Relaxed structures: Zr8AgAuIn2

Biaxial strain was applied to Zr8AgAuIn2 in the (001) plane. Positive strain is tensile. Indices refer to the conventional cell of the ordered crystal (C2/m). The atoms and the rest of the lattice relaxed, so that the only stress is the imposed one.

Zr8AgAuIn2 (C2/m), relaxed in OFR2 (VASP):
{"group": "C2/m", "cell": {"a": 8.613, "b": 8.638, "c": 7.155, "beta": 107.5}, "sites": [["Ag", "2b", 0, 0.5, 0], ["Au", "2a", 0, 0, 0], ["In", "4e", 0.25, 0.25, 0], ["Zr", "4i", 0.1666, 0, 0.6696], ["Zr", "4i", 0.1676, 0.5, 0.6675], ["Zr", "8j", 0.0821, 0.2494, 0.3292]]}

Zr8AgAuIn2 (C2/m), relaxed in r2SCAN+SOC (our DFT code):
{"group": "C2/m", "cell": {"a": 8.721, "b": 8.741, "c": 7.16, "beta": 107.71}, "sites": [["Ag", "2b", 0, 0.5, 0], ["Au", "2a", 0, 0, 0], ["In", "4e", 0.25, 0.25, 0], ["Zr", "4i", 0.1666, 0, 0.6704], ["Zr", "4i", 0.1679, 0.5, 0.6675], ["Zr", "8j", 0.0822, 0.2491, 0.3291]]}

Zr8AgAuIn2 (C2/m), relaxed in HISS+SOC (our DFT code):
{"group": "C2/m", "cell": {"a": 8.757, "b": 8.748, "c": 7.173, "beta": 107.78}, "sites": [["Ag", "2b", 0, 0.5, 0], ["Au", "2a", 0, 0, 0], ["In", "4e", 0.25, 0.25, 0], ["Zr", "4i", 0.1652, 0, 0.6659], ["Zr", "4i", 0.1668, 0.5, 0.663], ["Zr", "8j", 0.0836, 0.249, 0.3342]]}

Zr8AgAuIn2 (C2/m), +1% biaxial strain in the (001) plane, relaxed in r2SCAN (our DFT code):
{"group": "C2/m", "cell": {"a": 8.783, "b": 8.804, "c": 7.132, "beta": 107.92}, "sites": [["Ag", "2b", 0, 0.5, 0], ["Au", "2a", 0, 0, 0], ["In", "4e", 0.25, 0.25, 0], ["Zr", "4i", 0.1667, 0, 0.6706], ["Zr", "4i", 0.1677, 0.5, 0.6676], ["Zr", "8j", 0.0822, 0.2493, 0.3292]]}

Zr8AgAuIn2 (C2/m), +1% biaxial strain in the (001) plane, relaxed in PBEsol (our DFT code):
{"group": "C2/m", "cell": {"a": 8.621, "b": 8.653, "c": 7.109, "beta": 107.64}, "sites": [["Ag", "2b", 0, 0.5, 0], ["Au", "2a", 0, 0, 0], ["In", "4e", 0.25, 0.25, 0], ["Zr", "4i", 0.1665, 0, 0.6696], ["Zr", "4i", 0.1676, 0.5, 0.6675], ["Zr", "8j", 0.0821, 0.2494, 0.3291]]}

Zr8AgAuIn2 (C2/m), +1% biaxial strain in the (001) plane, relaxed in HSE06 (our DFT code):
{"group": "C2/m", "cell": {"a": 8.809, "b": 8.838, "c": 7.131, "beta": 108.0}, "sites": [["Ag", "2b", 0, 0.5, 0], ["Au", "2a", 0, 0, 0], ["In", "4e", 0.25, 0.25, 0], ["Zr", "4i", 0.1654, 0, 0.6665], ["Zr", "4i", 0.1668, 0.5, 0.6635], ["Zr", "8j", 0.0835, 0.2492, 0.3338]]}

Zr8AgAuIn2 (C2/m), +1% biaxial strain in the (001) plane, relaxed in HISS+SOC (our DFT code):
{"group": "C2/m", "cell": {"a": 8.845, "b": 8.836, "c": 7.057, "beta": 108.24}, "sites": [["Ag", "2b", 0, 0.5, 0], ["Au", "2a", 0, 0, 0], ["In", "4e", 0.25, 0.25, 0], ["Zr", "4i", 0.1661, 0, 0.6688], ["Zr", "4i", 0.1673, 0.5, 0.6651], ["Zr", "8j", 0.0829, 0.249, 0.3313]]}

Zr8AgAuIn2 (C2/m), +2% biaxial strain in the (001) plane, relaxed in r2SCAN (our DFT code):
{"group": "C2/m", "cell": {"a": 8.87, "b": 8.891, "c": 7.051, "beta": 108.33}, "sites": [["Ag", "2b", 0, 0.5, 0], ["Au", "2a", 0, 0, 0], ["In", "4e", 0.25, 0.25, 0], ["Zr", "4i", 0.167, 0, 0.6722], ["Zr", "4i", 0.1679, 0.5, 0.6683], ["Zr", "8j", 0.082, 0.2493, 0.3282]]}

Zr8AgAuIn2 (C2/m), +2% biaxial strain in the (001) plane, relaxed in PBEsol (our DFT code):
{"group": "C2/m", "cell": {"a": 8.706, "b": 8.739, "c": 7.042, "beta": 108.0}, "sites": [["Ag", "2b", 0, 0.5, 0], ["Au", "2a", 0, 0, 0], ["In", "4e", 0.25, 0.25, 0], ["Zr", "4i", 0.1668, 0, 0.6709], ["Zr", "4i", 0.1679, 0.5, 0.6685], ["Zr", "8j", 0.0819, 0.2493, 0.3283]]}

Zr8AgAuIn2 (C2/m), +2% biaxial strain in the (001) plane, relaxed in HSE06 (our DFT code):
{"group": "C2/m", "cell": {"a": 8.896, "b": 8.926, "c": 7.012, "beta": 108.48}, "sites": [["Ag", "2b", 0, 0.5, 0], ["Au", "2a", 0, 0, 0], ["In", "4e", 0.25, 0.25, 0], ["Zr", "4i", 0.1665, 0, 0.6697], ["Zr", "4i", 0.1672, 0.5, 0.6655], ["Zr", "8j", 0.0829, 0.2493, 0.3311]]}

Zr8AgAuIn2 (C2/m), +2% biaxial strain in the (001) plane, relaxed in HISS+SOC (our DFT code):
{"group": "C2/m", "cell": {"a": 8.932, "b": 8.924, "c": 6.9, "beta": 108.89}, "sites": [["Ag", "2b", 0, 0.5, 0], ["Au", "2a", 0, 0, 0], ["In", "4e", 0.25, 0.25, 0], ["Zr", "4i", 0.1674, 0.5, 0.6675], ["Zr", "4i", 0.1676, 0, 0.6732], ["Zr", "8j", 0.0819, 0.2495, 0.3274]]}

Zr8AgAuIn2 (C2/m), +3% biaxial strain in the (001) plane, relaxed in r2SCAN (our DFT code):
{"group": "C2/m", "cell": {"a": 8.957, "b": 8.978, "c": 6.939, "beta": 108.82}, "sites": [["Ag", "2b", 0, 0.5, 0], ["Au", "2a", 0, 0, 0], ["In", "4e", 0.25, 0.25, 0], ["Zr", "4i", 0.1679, 0, 0.6747], ["Zr", "4i", 0.1681, 0.5, 0.6696], ["Zr", "8j", 0.0817, 0.2494, 0.3265]]}

Zr8AgAuIn2 (C2/m), +3% biaxial strain in the (001) plane, relaxed in PBEsol (our DFT code):
{"group": "C2/m", "cell": {"a": 8.791, "b": 8.825, "c": 6.965, "beta": 108.4}, "sites": [["Ag", "2b", 0, 0.5, 0], ["Au", "2a", 0, 0, 0], ["In", "4e", 0.25, 0.25, 0], ["Zr", "4i", 0.1671, 0, 0.6723], ["Zr", "4i", 0.1681, 0.5, 0.6692], ["Zr", "8j", 0.0818, 0.2494, 0.3275]]}

Zr8AgAuIn2 (C2/m), +3% biaxial strain in the (001) plane, relaxed in OFR2 (VASP):
{"group": "C2/m", "cell": {"a": 8.872, "b": 8.896, "c": 6.922, "beta": 108.69}, "sites": [["Ag", "2b", 0, 0.5, 0], ["Au", "2a", 0, 0, 0], ["In", "4e", 0.25, 0.25, 0], ["Zr", "4i", 0.1677, 0, 0.6742], ["Zr", "4i", 0.1682, 0.5, 0.67], ["Zr", "8j", 0.0816, 0.2494, 0.3264]]}

Zr8AgAuIn2 (C2/m), +3% biaxial strain in the (001) plane, relaxed in r2SCAN+SOC (our DFT code):
{"group": "C2/m", "cell": {"a": 8.984, "b": 9.002, "c": 6.897, "beta": 109.0}, "sites": [["Ag", "2b", 0, 0.5, 0], ["Au", "2a", 0, 0, 0], ["In", "4e", 0.25, 0.25, 0], ["Zr", "4i", 0.1681, 0, 0.6756], ["Zr", "4i", 0.1683, 0.5, 0.6702], ["Zr", "8j", 0.0814, 0.2493, 0.3258]]}

Zr8AgAuIn2 (C2/m), +3% biaxial strain in the (001) plane, relaxed in HSE06 (our DFT code):
{"group": "C2/m", "cell": {"a": 8.984, "b": 9.013, "c": 6.856, "beta": 109.11}, "sites": [["Ag", "2b", 0, 0.5, 0], ["Au", "2a", 0, 0, 0], ["In", "4e", 0.25, 0.25, 0], ["Zr", "4i", 0.1674, 0.5, 0.6681], ["Zr", "4i", 0.168, 0, 0.6735], ["Zr", "8j", 0.082, 0.2498, 0.3279]]}

Zr8AgAuIn2 (C2/m), +3% biaxial strain in the (001) plane, relaxed in HISS+SOC (our DFT code):
{"group": "C2/m", "cell": {"a": 9.02, "b": 9.011, "c": 6.788, "beta": 109.4}, "sites": [["Ag", "2b", 0, 0.5, 0], ["Au", "2a", 0, 0, 0], ["In", "4e", 0.25, 0.25, 0], ["Zr", "4i", 0.1675, 0.5, 0.6696], ["Zr", "4i", 0.1684, 0, 0.6749], ["Zr", "8j", 0.0816, 0.2499, 0.3267]]}

Zr8AgAuIn2 (C2/m), +3% biaxial strain in the (001) plane, other dimensions held, relaxed in r2SCAN (our DFT code):
{"group": "C2/m", "cell": {"a": 8.957, "b": 8.978, "c": 7.218, "beta": 108.06}, "sites": [["Ag", "2b", 0, 0.5, 0], ["Au", "2a", 0, 0, 0], ["In", "4e", 0.25, 0.25, 0], ["Zr", "4i", 0.1663, 0, 0.6699], ["Zr", "4i", 0.1675, 0.5, 0.6662], ["Zr", "8j", 0.0825, 0.2491, 0.3304]]}

Zr8AgAuIn2 (C2/m), +3% biaxial strain in the (001) plane, other dimensions held, relaxed in PBEsol (our DFT code):
{"group": "C2/m", "cell": {"a": 8.791, "b": 8.825, "c": 7.186, "beta": 107.78}, "sites": [["Ag", "2b", 0, 0.5, 0], ["Au", "2a", 0, 0, 0], ["In", "4e", 0.25, 0.25, 0], ["Zr", "4i", 0.1662, 0, 0.6692], ["Zr", "4i", 0.1676, 0.5, 0.6666], ["Zr", "8j", 0.0824, 0.2492, 0.3301]]}

Zr8AgAuIn2 (C2/m), +3% biaxial strain in the (001) plane, other dimensions held, relaxed in HSE06 (our DFT code):
{"group": "C2/m", "cell": {"a": 8.984, "b": 9.013, "c": 7.213, "beta": 108.13}, "sites": [["Ag", "2b", 0, 0.5, 0], ["Au", "2a", 0, 0, 0], ["In", "4e", 0.25, 0.25, 0], ["Zr", "4i", 0.165, 0, 0.6652], ["Zr", "4i", 0.1665, 0.5, 0.6617], ["Zr", "8j", 0.0839, 0.249, 0.3352]]}

Zr8AgAuIn2 (C2/m), +3% biaxial strain in the (001) plane, other dimensions held, relaxed in HISS+SOC (our DFT code):
{"group": "C2/m", "cell": {"a": 9.02, "b": 9.011, "c": 7.193, "beta": 108.27}, "sites": [["Ag", "2b", 0, 0.5, 0], ["Au", "2a", 0, 0, 0], ["In", "4e", 0.25, 0.25, 0], ["Zr", "4i", 0.1654, 0, 0.6667], ["Zr", "4i", 0.1668, 0.5, 0.6624], ["Zr", "8j", 0.0834, 0.2488, 0.3333]]}
